Tetragonal IrAgCu2 from first principles

This crystal was built from PtAgCu2 (I-4m2; itself made from Cu by substitution) by replacing Pt by Ir.

How was it computed?
Our DFT code relaxed the cell in PBEsol, with our DFT code's soft PAW datasets, plane waves to 420 eV, Gaussian smearing of 0.1 eV. A copy was also relaxed with the machine-learned potential MACE-MPA-0.

Computing times, on virtual CPUs of a shared Intel Xeon (Granite Rapids) server
Method | k-points | One run
PBEsol (our DFT code) | 13×13×13 | 2.4 min on 1 CPU
r2SCAN (our DFT code) | 13×13×13 | 1.8 min on 1 CPU
MACE-MPA-0 | n/a | under 1 s on 1 CPU
One run is the wall time to compute the 4-atom cell from scratch, at fixed geometry with those k-points, plus any analysis of its bands, orbitals and charges, which differs between methods.

The plasma energy is the unscreened one, from the bands' slopes on the Fermi surface, which was sampled on a fine grid of its own, and not on the k-mesh. It is not the plasmon's energy, which is shifted by transitions between bands. Among metals that have been measured, Drude fits to optical data mostly come within 10% of such values for simple and noble metals. They are up to about 40% lower for transition metals and their compounds, and lower still for strongly correlated ones. The mean over directions is a root mean square. Spin-orbit coupling can matter with Ir: in tests on metals with 5d elements, it lowered the plasma energy by 5% typically and 17% at most. The resistivity is only the part that phonons cause in a perfect, ordered crystal, by the Boltzmann equation with harmonic phonons and no thermal expansion. In tests, half of 39 compounds measured 1.2 to 2 times PBEsol's, in part from their defects. A third measured more, carbides often several times as much, and a few somewhat less. Spin-orbit coupling is left out, and can matter with Ir: in tests with Ta, W, Re, Ir and Pt, leaving it out put the resistivity 4 to 36% low. The mean over directions is the inverse of the mean conductivity, and is near a polycrystal's value.

Where are the atoms?
{"space_group": "I-4m2 (No. 119)", "abc_angstrom": [3.712, 3.712, 7.801], "angles": [90, 90, 90], "sites": [["Cu", "2b", 0, 0, 0.5], ["Cu", "2c", 0, 0.5, 0.25], ["Ag", "2d", 0.5, 0, 0.25], ["Ir", "2a", 0, 0, 0]]}

What does the calculation predict?
Formation energy (eV/atom): PBEsol gives 0.329, MACE-MPA-0 gives 0.308
Volume per atom (Å³): PBEsol gives 13.44, MACE-MPA-0 gives 14.08
Resistivity from phonons at 300 K (mean over directions), in μΩ cm: PBEsol gives 28.1
Drude plasma energy (mean over directions), in eV: PBEsol gives 3.03

It has no band gap in PBEsol, and the states at the Fermi level are mainly Ir d and Cu d.

What is known of its stability?
At 0 K, PBEsol finds almost no stiffness against one strain, though PBEsol in the program VASP finds no imaginary vibration at the zone centre. In PBEsol it is unstable against its elements.